Triclinic SrBaCdPbTe4 from first principles

SrBaCdPbTe4 was built from SrCa2PbTe4 (P2/m) by replacing Ca by Ba, then replacing 50% of the Ba by Cd in an ordered pattern.

How was it computed?
The geometry is from r2SCAN (VASP, 520 eV cutoff) under symmetry constraints. Single-point runs followed with the hybrid HSE06 (VASP). Values from PBEsol (Quantum ESPRESSO) follow a separate relaxation.

Computing times, on virtual CPUs of a shared Intel Xeon server
Method | k-points | One run
r2SCAN (VASP) | 3×3×3 | not given
r2SCAN (GPAW) | 3×3×3 | 19 min on 8 CPUs
PBEsol (Quantum ESPRESSO) | 3×3×3 | not given
r2SCAN+rVV10 (VASP) | 3×3×3 | not given
OFR2 (VASP) | 3×3×3 | not given
HSE06 (VASP) | 2×2×2 | not given
HSEsol (VASP) | 2×2×2 | not given
One run is the wall time to compute the 16-atom cell from scratch, at fixed geometry with those k-points, plus any analysis of its bands, orbitals and charges, which differs between methods.

A machine-learned potential finds that this structure, once disturbed, distorts and gains at least 26 meV per atom. Spin-orbit coupling is left out of the properties listed below, though the crystal holds Pb and Te.

Where are the atoms?
The crystal is triclinic (P-1). Its primitive cell in fractional coordinates:
a, b, c = 9.365, 9.427, 9.411 Å; α, β, γ = 59.34°, 59.95°, 59.87°
Ba 0 0.5 0
Ba 0 0 0.5
Cd 0.5 0 0
Cd 0.5 0.5 0.5
Sr 0 0 0
Sr 0.5 0.5 0
Te 0.7372 0.7533 0.75
Te 0.2812 0.2462 0.7395
Te 0.2628 0.2467 0.25
Te 0.7188 0.7538 0.2605
Te 0.2604 0.7516 0.7489
Te 0.7248 0.2609 0.7486
Te 0.2752 0.7391 0.2514
Te 0.7396 0.2484 0.2511
Pb 0.5 0 0.5
Pb 0 0.5 0.5

What is known of its stability?
At 0 K, the machine-learned potential SevenNet-l3i5 finds it unstable against strain.

What does the calculation predict?
Method | Band gap (eV) | Formation energy (eV/atom) | Volume per atom (Å³) | Harmonic-mean hole mass (m_e)
r2SCAN | 0.61 | −1.185 | 36.48 | 0.57
HSE06 | 0.85 | n/a | n/a | n/a
PBEsol | 0.30 | −0.950 | 34.87 | n/a

In r2SCAN the gap is indirect; the valence edge is mainly Te p and Pb s; the conduction edge is mainly Cd s and Pb p.